Relaxed structures from a DFT study of interstitial N in BP (F-43m)

They can include metastable forms and reference structures, such as a clean host or a free molecule. Learned potentials proposed many of the starting structures, and made any amorphous part.

A periodic cell (B27NP27, charge -3), relaxed in r2SCAN:
55
Lattice="-6.8043 0 6.8043 0 6.8043 6.8043 -6.8043 6.8043 0" pbc="T T T"
B -4.523 4.518 0.019
B -2.292 0.009 2.296
B -0.024 2.289 2.294
B -2.265 4.534 2.269
P -3.396 3.397 3.402
P -5.673 5.671 3.4
P -7.942 7.935 3.399
B -4.537 4.534 4.538
B -11.316 6.809 4.533
B -9.069 9.065 4.545
B -6.806 11.316 4.536
B -8.89 4.579 4.597
B -6.808 6.809 4.55
B -4.58 8.893 4.589
P -5.671 3.399 5.671
P -7.88 5.682 5.678
P -3.4 5.668 5.671
P -10.205 7.926 5.66
P -5.683 7.883 5.673
P -7.929 10.203 5.66
B -6.804 4.541 6.819
B -9.055 6.803 6.815
B -4.543 6.804 6.817
B -11.332 9.061 6.807
B -6.805 9.056 6.816
B -9.062 11.33 6.806
B -6.799 13.6 6.805
P -7.945 3.398 7.921
P -10.207 5.662 7.93
P -5.674 5.667 7.9
P -12.491 7.946 7.948
P -3.398 7.94 7.921
P -10.224 10.224 7.924
P -5.662 10.204 7.93
P -7.948 12.486 7.948
P -7.954 7.952 7.963
B -4.565 4.557 8.911
B -11.332 6.801 9.072
B -6.795 6.794 9.07
B -9.099 9.099 9.107
B -4.534 9.066 9.073
B -6.8 11.33 9.072
P -7.927 5.654 10.206
P -10.231 7.926 10.226
P -5.657 7.927 10.205
P -12.389 10.228 10.229
P -7.927 10.232 10.226
P -10.231 12.391 10.233
N -10.918 10.933 10.938
B -9.066 6.799 11.337
B -6.802 9.066 11.335
P -10.247 10.25 12.38
P -7.955 7.953 12.48
P -12.471 12.47 12.482
B -9.108 9.109 13.593

A periodic cell (B27NP27, charge -1), relaxed in r2SCAN:
55
Lattice="-6.8043 0 6.8043 0 6.8043 6.8043 -6.8043 6.8043 0" pbc="T T T"
N -6.582 7.067 1.072
B -4.518 2.285 2.251
P -3.387 3.415 3.387
P -5.652 5.718 3.356
P -7.891 7.957 3.356
B -4.526 0.012 4.531
B -6.793 2.276 4.53
B -9.046 4.561 4.539
B -4.548 4.555 4.516
B -6.779 6.83 4.52
B -9.051 9.061 4.517
P -5.661 3.407 5.666
P -7.91 5.698 5.657
P -3.407 5.661 5.658
P -10.198 7.948 5.665
P -5.65 7.958 5.662
P -7.946 10.204 5.66
B -0.205 6.598 6.634
B -9.023 2.268 6.81
B -11.334 4.582 6.81
B -6.781 4.558 6.803
B -9.05 6.827 6.803
B -4.518 6.818 6.8
B -11.33 9.08 6.816
B -6.79 9.09 6.8
B -9.154 11.26 6.808
P -7.885 3.416 7.943
P -10.19 5.719 7.943
P -5.648 5.688 7.936
P -3.374 7.946 7.924
P -7.919 7.96 7.936
P -5.661 10.233 7.923
P -8.035 12.376 7.883
P -10.225 10.189 7.954
P -12.273 8.144 8.18
B -2.244 6.801 9.043
B -6.807 11.364 9.041
B -9.054 4.551 9.063
B -6.79 6.818 9.075
B -9.046 9.088 9.095
B -11.324 11.368 9.098
B -11.21 6.877 9.161
B -13.531 9.209 9.168
P -7.925 5.683 10.205
P -5.651 7.956 10.193
P -7.909 10.232 10.196
P -10.181 12.504 10.198
P -10.131 7.963 10.267
P -12.448 10.286 10.274
B -9.062 6.812 11.348
B -11.302 9.11 11.376
B -13.599 11.358 11.354
P -7.95 7.936 12.416
P -12.468 12.468 12.422
P -10.168 10.24 12.5

A periodic cell (B27NP27, charge +1), relaxed in r2SCAN:
55
Lattice="-6.8043 0 6.8043 0 6.8043 6.8043 -6.8043 6.8043 0" pbc="T T T"
N -6.811 6.808 0.822
B -4.52 2.284 2.244
B -2.282 4.518 2.245
B -6.779 4.508 2.336
B -9.103 6.832 2.338
B -4.504 6.775 2.337
B -6.828 9.101 2.338
P -3.402 3.402 3.402
P -5.653 5.653 3.463
P -7.954 7.955 3.463
B -4.515 4.513 4.581
B -6.804 6.804 4.57
B -9.092 9.095 4.581
P -5.69 3.377 5.668
P -7.945 5.662 5.672
P -3.38 5.688 5.668
P -10.227 7.92 5.668
P -5.662 7.945 5.672
P -7.917 10.23 5.669
B -6.808 4.524 6.805
B -9.083 6.8 6.805
B -4.524 6.808 6.805
B -11.405 9.005 6.816
B -6.799 9.084 6.805
B -9.009 11.405 6.817
P -7.929 3.381 7.925
P -10.222 5.676 7.925
P -5.666 5.665 7.911
P -7.942 7.942 7.911
P -3.384 7.931 7.925
P -10.207 10.205 7.92
P -5.677 10.226 7.924
P -12.478 7.925 8.173
P -7.936 12.484 8.173
B -6.804 6.804 9.038
B -4.534 4.533 9.053
B -9.074 9.074 9.052
P -7.945 5.661 10.143
P -5.662 7.946 10.143
P -10.206 7.955 10.184
P -12.456 10.206 10.187
P -7.956 10.207 10.185
P -10.206 12.457 10.185
B -6.815 4.51 11.262
B -9.104 6.788 11.256
B -4.503 6.82 11.257
B -11.337 9.074 11.343
B -6.793 9.1 11.259
B -9.074 11.338 11.343
P -8.022 8.012 12.271
P -12.389 12.403 12.274
P -10.206 10.206 12.47
B -6.801 6.811 13.024
B -9.052 9.052 13.593
B -11.358 11.36 13.594

A periodic cell (B27NP27, atomic moments summing to 0.7 μB), relaxed in r2SCAN:
55
Lattice="-6.8043 0 6.8043 0 6.8043 6.8043 -6.8043 6.8043 0" pbc="T T T"
N -6.508 7.115 1.034
B -4.522 2.282 2.259
P -3.39 3.413 3.386
P -5.658 5.712 3.359
P -7.897 7.949 3.359
B -4.532 0.019 4.541
B -6.786 2.272 4.541
B -9.05 4.559 4.542
B -4.548 4.554 4.509
B -6.78 6.828 4.519
B -9.053 9.06 4.509
B -2.257 6.805 4.552
B -6.804 11.353 4.554
P -5.662 3.419 5.662
P -7.912 5.696 5.656
P -3.416 5.663 5.654
P -10.187 7.946 5.66
P -5.652 7.956 5.661
P -7.945 10.193 5.655
B -0.224 6.589 6.646
B -9.039 2.274 6.821
B -4.494 2.306 6.785
B -2.356 4.449 6.781
B -11.334 4.57 6.821
B -6.782 4.562 6.804
B -9.046 6.825 6.804
B -4.524 6.817 6.801
B -6.792 9.084 6.8
P -7.895 3.425 7.939
P -10.181 5.712 7.94
P -5.651 5.69 7.939
P -3.387 7.945 7.928
P -7.918 7.957 7.938
P -5.664 10.222 7.928
P -8.07 12.342 7.881
P -10.213 10.2 7.956
P -12.201 8.204 8.166
B -2.252 6.799 9.045
B -6.809 11.358 9.043
B -9.055 4.551 9.071
B -6.792 6.816 9.079
B -9.041 9.089 9.095
B -11.324 11.371 9.095
B -11.209 6.858 9.163
B -13.554 9.202 9.161
P -7.926 5.682 10.208
P -5.655 7.954 10.197
P -7.909 10.229 10.204
P -10.184 12.504 10.206
P -10.131 7.966 10.267
P -12.446 10.281 10.267
B -11.305 9.107 11.375
P -7.958 7.946 12.434
P -12.466 12.459 12.438
P -10.174 10.239 12.499

A periodic cell (B27NP27, atomic moments summing to 0.5 μB), relaxed in r2SCAN:
55
Lattice="-6.8043 0 6.8043 0 6.8043 6.8043 -6.8043 6.8043 0" pbc="T T T"
N -6.888 6.715 0.905
B -4.522 2.282 2.241
B -0.014 2.283 2.293
B -6.807 4.478 2.343
B -9.129 6.803 2.343
B -4.521 6.787 2.294
P -3.399 3.405 3.394
P -5.665 5.655 3.426
P -7.953 7.943 3.426
B -6.805 6.803 4.548
B -4.518 4.532 4.561
B -9.075 9.091 4.561
P -5.674 3.39 5.659
P -7.944 5.665 5.661
P -3.377 5.685 5.667
P -10.217 7.936 5.659
P -5.667 7.941 5.662
P -7.921 10.233 5.668
B -6.804 4.528 6.797
B -9.079 6.804 6.797
B -4.528 6.805 6.799
B -11.364 9.049 6.809
B -6.802 9.08 6.799
B -9.028 11.385 6.831
P -7.931 3.386 7.916
P -10.221 5.676 7.917
P -5.666 5.665 7.913
P -7.943 7.942 7.913
P -3.383 7.923 7.922
P -10.2 10.213 7.919
P -5.685 10.226 7.922
P -12.501 7.907 8.054
P -8.015 12.4 8.179
B -9.08 4.527 9.046
B -6.802 6.806 9.044
B -4.538 4.531 9.059
B -9.076 9.071 9.059
P -7.941 5.666 10.159
P -10.21 7.942 10.18
P -5.661 7.947 10.155
P -12.469 10.201 10.18
P -7.952 10.188 10.201
P -10.224 12.461 10.201
B -6.805 4.526 11.288
B -9.085 6.8 11.285
B -4.503 6.814 11.272
B -11.341 9.07 11.333
B -6.797 9.101 11.274
B -9.079 11.333 11.343
P -7.97 8.002 12.312
P -12.402 12.45 12.313
P -10.211 10.201 12.468
B -6.625 6.983 13.151
B -9.052 9.049 13.587
B -11.362 11.362 13.588

A periodic cell (B64NP64, charge -1), relaxed in r2SCAN:
129
Lattice="-9.0723 0 9.0723 0 9.0723 9.0723 -9.0723 9.0723 0" pbc="T T T"
B -2.242 2.247 0.009
B -4.532 4.54 0.009
B -6.826 6.83 0.007
N -8.839 9.357 1.044
B -2.258 4.525 2.268
B -4.546 6.812 2.268
P -3.399 3.392 3.4
P -5.68 5.672 3.401
P -7.94 7.97 3.367
P -10.174 10.206 3.369
B -4.544 4.528 4.531
B -11.336 6.807 4.535
B -6.825 6.816 4.521
B -2.28 6.794 4.53
B -9.065 9.081 4.527
B -11.329 11.321 4.523
B -4.513 9.076 4.577
B -9.071 13.637 4.58
P -5.678 3.394 5.673
P -7.944 5.67 5.665
P -3.414 5.659 5.67
P -10.2 7.944 5.663
P -5.681 7.933 5.667
P -12.473 10.201 5.665
P -7.934 10.21 5.673
P -10.211 12.465 5.669
B -11.336 4.536 6.814
B -6.824 4.522 6.808
B -13.609 6.809 6.814
B -9.072 6.807 6.804
B -4.565 6.787 6.798
B -0.021 6.768 6.778
B -11.337 9.072 6.804
B -6.806 9.073 6.807
B -2.308 9.053 6.776
B -13.621 11.322 6.807
B -9.072 11.34 6.807
B -4.522 11.34 6.828
B -11.358 13.582 6.799
B -6.805 13.623 6.828
P -5.686 5.649 7.943
P -10.202 5.673 7.942
P -12.472 7.942 7.943
P -7.937 7.938 7.943
P -3.43 7.905 7.93
P -10.207 10.208 7.943
P -5.67 10.202 7.944
P -12.495 12.46 7.944
P -7.942 12.474 7.945
P -10.239 14.716 7.931
P -7.948 3.382 7.957
P -14.76 10.198 7.955
B -0.23 8.852 8.894
B -9.069 4.539 9.078
B -2.376 6.697 9.065
B -11.34 6.804 9.079
B -6.807 6.798 9.077
B -13.607 9.076 9.078
B -9.076 9.07 9.077
B -4.539 9.061 9.069
B -11.347 11.338 9.078
B -6.806 11.338 9.076
B -15.855 11.36 9.101
B -13.637 13.581 9.088
B -9.084 13.606 9.069
P -10.33 16.891 10.133
P -10.166 3.392 10.222
P -12.473 5.671 10.218
P -7.935 5.668 10.218
P -10.208 7.937 10.215
P -5.672 7.934 10.209
P -14.751 7.972 10.221
P -12.478 10.21 10.218
P -7.941 10.204 10.21
P -3.396 10.19 10.2
P -14.738 12.479 10.235
P -10.21 12.472 10.21
P -5.67 12.473 10.209
P -12.525 14.691 10.212
P -7.953 14.747 10.2
P -16.812 10.409 10.476
B -9.073 6.801 11.348
B -2.263 9.048 11.305
B -11.345 9.072 11.348
B -6.807 9.068 11.344
B -9.077 11.338 11.345
B -4.531 11.333 11.334
B -11.346 13.604 11.347
B -6.811 13.612 11.334
B -13.614 15.871 11.346
B -9.098 15.884 11.299
B -15.748 9.138 11.449
B -13.589 11.352 11.371
B -15.866 13.63 11.372
B -18.075 11.475 11.46
P -10.206 5.664 12.484
P -12.482 7.939 12.484
P -7.942 7.936 12.482
P -10.209 10.203 12.482
P -5.669 10.202 12.474
P -12.459 12.48 12.495
P -7.942 12.476 12.474
P -10.204 14.75 12.464
P -14.736 14.758 12.496
P -12.468 17.011 12.466
P -14.668 10.23 12.562
P -16.985 12.556 12.569
B -9.08 9.066 13.615
B -11.339 11.334 13.626
B -6.81 11.335 13.607
B -13.602 13.614 13.626
B -9.081 13.612 13.604
B -15.883 15.88 13.626
B -13.605 18.137 13.605
B -15.851 11.366 13.655
P -10.223 7.922 14.736
P -7.943 10.201 14.745
P -10.2 12.476 14.748
P -14.742 17.017 14.748
P -12.477 10.194 14.756
P -14.726 12.491 14.784
P -17.022 14.742 14.758
P -12.468 14.749 14.753
B -6.818 9.061 15.879
B -9.084 11.327 15.877
P -10.263 10.177 16.942
P -17.042 16.958 16.946
P -12.457 12.471 17.035
P -14.745 14.759 17.034

A periodic cell (B64NP64, charge +1), relaxed in r2SCAN:
129
Lattice="-9.0723 0 9.0723 0 9.0723 9.0723 -9.0723 9.0723 0" pbc="T T T"
N -9.071 9.062 0.81
B -4.523 2.271 2.261
B -2.271 4.524 2.261
B -6.802 4.552 2.259
B -4.55 6.803 2.26
B -9.062 6.765 2.356
B -11.38 9.085 2.356
B -6.766 9.058 2.355
B -9.089 11.379 2.356
P -3.401 3.402 3.408
P -5.672 5.673 3.407
P -7.925 7.923 3.472
P -10.222 10.22 3.473
B -4.533 0.009 4.534
B -9.063 4.539 4.536
B -4.537 4.538 4.538
B -0.01 4.534 4.535
B -4.538 9.063 4.537
B -11.344 6.8 4.56
B -6.789 6.789 4.577
B -9.073 9.072 4.579
B -6.801 11.343 4.559
B -11.357 11.357 4.577
P -5.672 3.402 5.669
P -7.938 5.658 5.692
P -3.401 5.673 5.669
P -10.211 7.933 5.696
P -5.658 7.938 5.692
P -12.485 10.205 5.691
P -7.934 10.21 5.696
P -10.206 12.486 5.692
B -4.551 2.272 6.816
B -6.801 4.521 6.818
B -2.272 4.552 6.817
B -9.071 6.798 6.82
B -4.519 6.802 6.819
B -11.347 9.073 6.82
B -6.798 9.072 6.82
B -9.073 11.347 6.82
P -7.96 3.382 7.934
P -10.21 5.663 7.944
P -5.665 5.665 7.944
P -12.481 7.934 7.943
P -7.936 7.936 7.947
P -3.381 7.961 7.937
P -14.761 10.184 7.932
P -10.208 10.208 7.947
P -5.663 10.21 7.944
P -12.479 12.479 7.944
P -7.934 12.481 7.943
P -10.184 14.762 7.934
B -9.074 4.526 9.074
B -11.345 6.799 9.075
B -6.799 6.799 9.074
B -13.618 9.07 9.073
B -9.072 9.072 9.074
B -4.527 9.074 9.074
B -15.954 11.261 9.076
B -11.345 11.345 9.074
B -6.799 11.345 9.075
B -13.609 13.608 9.077
B -9.07 13.618 9.073
B -11.264 15.951 9.08
P -10.194 3.386 10.208
P -12.48 5.666 10.205
P -7.936 5.662 10.203
P -10.209 7.936 10.201
P -5.662 7.935 10.203
P -14.76 7.951 10.207
P -12.482 10.208 10.202
P -7.936 10.208 10.201
P -3.385 10.193 10.208
P -14.772 12.444 10.216
P -10.208 12.482 10.203
P -5.665 12.48 10.205
P -12.446 14.771 10.218
P -7.953 14.762 10.207
P -17.018 10.2 10.45
P -10.204 17.014 10.448
B -9.075 6.797 11.328
B -11.348 9.071 11.328
B -6.797 9.074 11.328
B -13.616 11.332 11.344
B -9.07 11.348 11.328
B -15.884 13.601 11.345
B -11.334 13.615 11.345
B -13.602 15.883 11.346
P -7.934 7.933 12.45
P -10.21 10.21 12.449
P -10.207 5.661 12.46
P -12.485 7.938 12.459
P -14.724 10.209 12.513
P -5.66 10.207 12.459
P -17.006 12.492 12.512
P -12.481 12.479 12.462
P -7.937 12.486 12.458
P -14.737 14.735 12.463
P -10.211 14.722 12.513
P -12.493 17.006 12.513
B -11.354 6.793 13.578
B -6.8 6.8 13.584
B -9.072 9.073 13.569
B -11.344 11.344 13.584
B -6.791 11.355 13.577
B -13.608 13.607 13.607
P -10.214 7.93 14.681
P -12.497 10.211 14.703
P -7.928 10.216 14.681
P -10.21 12.498 14.701
P -17.005 14.718 14.701
P -14.717 17.006 14.699
P -14.737 12.478 14.752
P -12.479 14.736 14.752
B -9.083 6.763 15.78
B -11.379 9.061 15.783
B -6.759 9.083 15.777
B -9.06 11.383 15.78
B -13.604 11.337 15.875
B -15.88 13.612 15.874
B -11.337 13.603 15.875
B -13.613 15.88 15.873
P -10.279 10.286 16.806
P -16.935 16.941 16.799
P -12.471 12.47 17.011
P -14.748 14.748 17.009
B -9.068 9.081 17.549
B -11.319 11.32 18.135
B -13.61 13.61 18.14
B -15.9 15.902 18.132

A periodic cell (B64NP64, atomic moments summing to 0.7 μB), relaxed in r2SCAN:
129
Lattice="-9.0723 0 9.0723 0 9.0723 9.0723 -9.0723 9.0723 0" pbc="T T T"
B -2.252 2.248 0.015
B -4.534 4.537 0.013
B -6.822 6.818 0.013
N -8.77 9.409 1.006
B -2.264 4.531 2.273
B -4.543 6.808 2.272
P -3.402 3.393 3.4
P -5.68 5.671 3.4
P -7.947 7.963 3.37
P -10.181 10.199 3.371
B -4.544 4.529 4.53
B -11.338 6.804 4.537
B -6.825 6.812 4.518
B -2.28 6.793 4.532
B -9.067 9.078 4.528
B -11.333 11.322 4.52
B -4.514 9.069 4.574
B -6.783 11.362 4.578
B -9.075 13.634 4.575
P -5.676 3.396 5.671
P -7.945 5.671 5.665
P -3.415 5.658 5.668
P -10.204 7.941 5.666
P -5.685 7.933 5.665
P -12.473 10.2 5.665
P -7.936 10.209 5.673
P -10.211 12.461 5.666
B -11.336 4.534 6.816
B -6.817 4.531 6.802
B -2.284 4.508 6.792
B -13.61 6.808 6.816
B -9.072 6.808 6.804
B -4.566 6.787 6.792
B -0.025 6.77 6.789
B -2.304 9.045 6.787
B -11.337 9.073 6.805
B -6.808 9.07 6.806
B -13.614 11.329 6.803
B -9.075 11.337 6.806
B -4.526 11.339 6.828
B -6.805 13.618 6.827
P -10.203 5.674 7.942
P -5.684 5.656 7.941
P -12.47 7.941 7.942
P -7.939 7.938 7.944
P -3.439 7.904 7.929
P -10.207 10.206 7.944
P -5.674 10.201 7.943
P -12.488 12.461 7.942
P -7.943 12.47 7.943
P -10.239 14.706 7.929
P -7.941 3.399 7.951
P -14.745 10.203 7.952
B -0.237 8.829 8.914
B -2.384 6.687 9.049
B -9.067 4.545 9.079
B -11.339 6.805 9.079
B -6.807 6.801 9.076
B -13.601 9.077 9.079
B -9.075 9.07 9.078
B -4.545 9.06 9.069
B -11.344 11.338 9.077
B -6.808 11.336 9.076
B -15.818 11.399 9.076
B -13.625 13.593 9.078
B -9.084 13.599 9.07
P -10.363 16.852 10.139
P -10.179 3.406 10.218
P -12.473 5.672 10.216
P -7.934 5.674 10.218
P -10.207 7.938 10.215
P -5.674 7.933 10.212
P -14.742 7.965 10.217
P -12.471 10.21 10.219
P -7.941 10.203 10.212
P -3.408 10.191 10.203
P -14.714 12.503 10.232
P -10.211 12.469 10.213
P -5.673 12.47 10.209
P -12.524 14.691 10.212
P -7.952 14.736 10.204
P -16.749 10.474 10.453
B -9.074 6.804 11.35
B -2.272 9.045 11.306
B -11.342 9.071 11.35
B -6.808 9.068 11.345
B -9.076 11.336 11.346
B -4.537 11.334 11.339
B -11.347 13.602 11.347
B -6.811 13.607 11.338
B -13.614 15.87 11.345
B -9.101 15.872 11.306
B -15.756 9.116 11.444
B -13.585 11.354 11.367
B -18.099 11.469 11.449
B -15.863 13.634 11.367
P -10.206 5.667 12.484
P -12.479 7.939 12.483
P -7.941 7.936 12.484
P -10.208 10.203 12.484
P -5.67 10.2 12.477
P -12.458 12.479 12.499
P -7.943 12.472 12.477
P -10.207 14.742 12.471
P -14.736 14.76 12.499
P -12.473 17.007 12.471
P -14.67 10.232 12.554
P -16.985 12.551 12.557
B -9.079 9.065 13.617
B -11.336 11.332 13.629
B -6.807 11.337 13.608
B -13.603 13.614 13.626
B -9.079 13.607 13.609
B -15.884 15.881 13.629
B -13.608 18.137 13.609
P -10.222 7.922 14.737
P -7.941 10.202 14.743
P -12.477 10.198 14.759
P -14.727 12.488 14.78
P -10.201 12.471 14.754
P -17.019 14.741 14.761
P -12.469 14.747 14.755
P -14.744 17.015 14.753
B -6.818 9.072 15.887
B -9.072 11.324 15.888
P -10.261 10.182 16.958
P -12.462 12.473 17.033
P -14.742 14.752 17.032
P -17.031 16.957 16.96

A periodic cell (B27NP27, charge -1), relaxed in r2SCAN:
55
Lattice="-6.8043 0 6.8043 0 6.8043 6.8043 -6.8043 6.8043 0" pbc="T T T"
B -2.302 4.5 2.237
B -6.811 4.534 2.278
B -9.076 6.796 2.28
B -4.531 6.817 2.321
B -6.794 9.077 2.328
P -3.426 3.376 3.399
P -5.68 5.668 3.406
P -7.94 7.927 3.408
B -0.028 4.451 4.471
B -2.355 6.775 4.468
B -9.099 9.038 4.55
B -4.544 9.063 4.546
B -4.568 4.507 4.55
B -6.82 6.786 4.551
P -5.667 3.357 5.706
P -7.952 5.654 5.687
P -3.427 5.652 5.65
P -10.25 7.939 5.705
P -5.682 7.924 5.67
P -7.955 10.18 5.65
B -0.196 6.607 6.564
N -6.025 0.809 6.786
B -6.811 4.506 6.818
B -2.238 4.565 6.798
B -9.099 6.796 6.817
B -4.549 6.785 6.809
B -2.279 9.018 6.795
B -6.822 9.057 6.808
B -4.587 11.326 6.795
B -11.208 9.205 6.881
P -7.936 3.346 7.929
P -10.259 5.672 7.927
P -5.68 5.651 7.94
P -7.955 7.926 7.939
P -3.417 7.916 7.942
P -5.691 10.189 7.941
P -7.947 12.467 7.93
P -10.116 10.294 7.95
P -12.264 8.153 8.118
B -6.826 6.781 9.075
B -4.563 9.044 9.084
B -9.06 9.082 9.09
B -11.329 11.35 9.09
P -7.978 5.63 10.172
P -10.218 7.934 10.198
P -5.698 7.909 10.217
P -12.477 10.196 10.201
P -7.925 10.194 10.227
P -10.218 12.487 10.228
B -6.828 9.022 11.371
B -9.081 11.329 11.357
B -11.391 13.583 11.374
P -8.062 7.859 12.374
P -12.554 12.349 12.38
P -10.216 10.193 12.485

A periodic cell (B64NP64, charge -1), relaxed in r2SCAN:
129
Lattice="-9.0723 0 9.0723 0 9.0723 9.0723 -9.0723 9.0723 0" pbc="T T T"
B -2.257 0.003 2.259
B -9.071 6.816 2.257
P -3.404 3.394 3.39
P -5.681 5.671 3.39
P -7.936 7.959 3.397
P -10.188 10.212 3.398
B -4.539 0 4.538
B -2.268 2.258 4.527
B -4.548 4.524 4.523
B -11.336 6.809 4.537
B -6.815 6.803 4.527
B -2.286 6.785 4.498
B -9.07 9.074 4.539
P -5.679 3.395 5.671
P -7.937 5.668 5.671
P -3.414 5.661 5.652
P -10.204 7.943 5.672
P -5.677 7.941 5.656
P -12.479 10.211 5.671
P -7.935 10.213 5.668
P -10.206 12.471 5.655
B -0.02 6.72 6.711
B -2.358 9.053 6.706
B -11.335 4.531 6.806
B -6.816 4.522 6.811
B -2.276 4.523 6.788
B -13.614 6.811 6.806
B -9.073 6.799 6.804
B -4.55 6.795 6.788
B -11.345 9.072 6.804
B -6.805 9.071 6.799
B -13.621 11.326 6.811
B -9.073 11.34 6.799
P -10.201 5.664 7.942
P -5.672 5.67 7.929
P -12.483 7.946 7.942
P -7.939 7.938 7.934
P -3.421 7.934 7.909
P -10.208 10.209 7.934
P -5.671 10.208 7.93
P -12.476 12.476 7.929
P -7.939 12.477 7.93
P -10.213 14.728 7.91
P -7.923 3.374 7.972
P -14.772 10.224 7.973
B -0.201 8.881 8.815
B -2.268 6.804 9.048
N -8.291 0.794 9.08
B -9.061 4.522 9.073
B -4.476 4.594 9.067
B -11.344 6.8 9.066
B -6.802 6.803 9.068
B -13.621 9.082 9.073
B -9.073 9.071 9.068
B -4.54 9.067 9.061
B -11.34 11.344 9.067
B -6.807 11.338 9.065
B -2.266 11.301 9.05
B -9.077 13.606 9.061
B -4.542 13.604 9.063
B -6.841 15.883 9.053
B -15.722 11.493 9.151
P -10.181 3.366 10.193
P -12.48 5.666 10.197
P -7.932 5.67 10.202
P -10.209 7.937 10.198
P -5.671 7.942 10.201
P -14.779 7.966 10.195
P -12.476 10.216 10.202
P -7.939 10.208 10.201
P -3.402 10.2 10.197
P -10.205 12.478 10.2
P -5.675 12.473 10.201
P -14.634 12.587 10.224
P -7.948 14.747 10.197
P -12.445 14.776 10.191
P -10.23 16.993 10.187
P -16.773 10.439 10.391
B -11.338 4.509 11.314
B -13.633 6.806 11.314
B -9.072 6.8 11.33
B -4.52 6.82 11.335
B -11.344 9.073 11.329
B -6.806 9.071 11.337
B -9.073 11.339 11.337
B -4.54 11.331 11.332
B -11.325 13.625 11.335
B -6.814 13.606 11.331
B -15.835 9.104 11.409
B -18.11 11.38 11.408
B -13.577 11.368 11.35
B -15.847 13.641 11.351
P -10.211 5.656 12.447
P -12.491 7.937 12.447
P -7.942 7.937 12.467
P -14.711 10.229 12.496
P -10.209 10.206 12.467
P -5.674 10.208 12.473
P -16.991 12.509 12.494
P -12.451 12.494 12.479
P -7.939 12.473 12.473
P -14.726 14.77 12.48
P -10.193 14.756 12.474
P -12.464 17.026 12.475
B -9.066 4.532 13.591
B -6.8 6.813 13.607
B -13.614 9.077 13.59
B -9.08 9.064 13.598
B -11.334 11.344 13.606
B -6.815 11.33 13.612
B -15.864 11.353 13.617
B -13.598 13.62 13.612
B -9.072 13.606 13.609
P -10.235 7.916 14.698
P -12.509 10.206 14.695
P -7.953 10.197 14.748
P -14.736 12.486 14.744
P -17.013 14.715 14.697
P -12.468 14.752 14.75
P -10.194 12.469 14.751
P -14.751 17.029 14.752
B -6.842 9.063 15.896
B -13.609 11.339 15.867
B -9.088 11.302 15.892
B -15.878 13.611 15.868
P -10.334 10.138 16.897
P -17.081 16.895 16.902
P -12.471 12.469 17.01
P -14.752 14.752 17.01

A periodic cell (B27NP27, charge -1), relaxed in r2SCAN:
55
Lattice="-6.8043 0 6.8043 0 6.8043 6.8043 -6.8043 6.8043 0" pbc="T T T"
B -2.252 2.26 0.008
B -4.53 4.528 0.006
B -4.531 2.257 2.275
B -2.27 4.522 2.281
B -6.757 4.556 2.298
B -9.035 6.815 2.281
P -3.401 3.384 3.416
P -5.624 5.675 3.432
P -7.924 7.958 3.414
B -9.049 4.534 4.55
B -6.807 11.309 4.55
B -4.521 4.506 4.581
B -6.789 6.811 4.555
B -2.266 6.789 4.559
B -9.097 9.047 4.556
B -4.527 9.069 4.556
P -5.735 3.357 5.611
P -10.27 7.808 5.552
P -7.933 5.679 5.682
P -3.373 5.65 5.717
P -5.666 7.944 5.691
P -7.967 10.211 5.702
B -4.679 2.072 6.569
B -6.796 4.516 6.801
B -13.55 6.827 6.801
B -9.111 6.805 6.793
B -4.525 6.798 6.82
B -6.816 9.081 6.824
N -10.304 9.596 6.865
B -8.931 11.478 6.886
P -7.926 3.395 7.943
P -5.653 5.643 7.932
P -10.204 5.665 7.939
P -12.459 7.928 7.926
P -3.385 7.932 7.944
P -7.976 7.961 7.939
P -5.663 10.204 7.944
P -7.824 12.562 7.952
P -9.944 10.41 8.133
B -11.313 6.818 9.087
B -6.822 6.793 9.051
B -13.585 9.068 9.076
B -11.312 11.333 9.094
B -9.005 9.109 9.181
P -7.937 5.656 10.208
P -5.676 7.907 10.179
P -10.182 7.955 10.223
P -12.452 10.199 10.204
P -7.883 10.211 10.24
P -10.18 12.447 10.178
B -6.821 9.055 11.316
B -11.339 13.506 11.252
P -12.463 12.448 12.448
P -7.923 7.929 12.47
P -10.19 10.203 12.479
